Relaxed structures: AuCuIn

In AuCuIn, one Cu atom in 9 was replaced by Ni or Zn. All runs used one cell of 27 atoms, in which the atoms and the lattice relaxed.

AuCuIn (I4mm), relaxed in r2SCAN (VASP):
{"group": "I4mm", "cell": {"a": 3.446, "c": 8.61}, "sites": [["Au", "2a", 0, 0, 0.3453], ["Cu", "2a", 0, 0, 0.9991], ["In", "2a", 0, 0, 0.6677]]}

Ni substituting for Cu in AuCuIn (I4mm), 1 in 9, relaxed in r2SCAN (VASP):
{"group": "I4mm", "cell": {"a": 10.276, "c": 8.654}, "sites": [["Au", "2a", 0, 0, 0.3604], ["Au", "8c", 0.1719, 0.1719, 0.8414], ["Au", "8d", 0, 0.3312, 0.346], ["Cu", "8c", 0.1667, 0.1667, 0.504], ["Cu", "8d", 0, 0.3321, 0.9956], ["In", "2a", 0, 0, 0.6818], ["In", "8c", 0.161, 0.161, 0.1633], ["In", "8d", 0, 0.3359, 0.6667], ["Ni", "2a", 0, 0, 0.999]]}

Ni substituting for Cu in AuCuIn (I4mm), 1 in 9, relaxed in PBEsol (VASP):
{"group": "I4mm", "cell": {"a": 10.173, "c": 8.626}, "sites": [["Au", "2a", 0, 0, 0.3593], ["Au", "8c", 0.1719, 0.1719, 0.8422], ["Au", "8d", 0, 0.3308, 0.3467], ["Cu", "8c", 0.1665, 0.1665, 0.5041], ["Cu", "8d", 0, 0.3322, 0.995], ["In", "2a", 0, 0, 0.6807], ["In", "8c", 0.1612, 0.1612, 0.1632], ["In", "8d", 0, 0.336, 0.6668], ["Ni", "2a", 0, 0, 0.9967]]}

Zn substituting for Cu in AuCuIn (I4mm), 1 in 9, relaxed in r2SCAN (VASP):
{"group": "I4mm", "cell": {"a": 10.443, "c": 8.531}, "sites": [["Au", "2a", 0, 0, 0.3281], ["Au", "8c", 0.1616, 0.1616, 0.8489], ["Au", "8d", 0, 0.3343, 0.3433], ["Cu", "8c", 0.1656, 0.1656, 0.4964], ["Cu", "8d", 0, 0.3354, 0.0013], ["In", "2a", 0, 0, 0.6544], ["In", "8c", 0.1739, 0.1739, 0.1722], ["In", "8d", 0, 0.3317, 0.6685], ["Zn", "2a", 0, 0, 0.0039]]}

Zn substituting for Cu in AuCuIn (I4mm), 1 in 9, relaxed in PBEsol (VASP):
{"group": "I4mm", "cell": {"a": 10.325, "c": 8.513}, "sites": [["Au", "2a", 0, 0, 0.3306], ["Au", "8c", 0.1619, 0.1619, 0.8491], ["Au", "8d", 0, 0.3345, 0.3443], ["Cu", "8c", 0.166, 0.166, 0.4953], ["Cu", "8d", 0, 0.3348, 0.0007], ["In", "2a", 0, 0, 0.6551], ["In", "8c", 0.1734, 0.1734, 0.1719], ["In", "8d", 0, 0.3319, 0.6684], ["Zn", "2a", 0, 0, 0.0042]]}
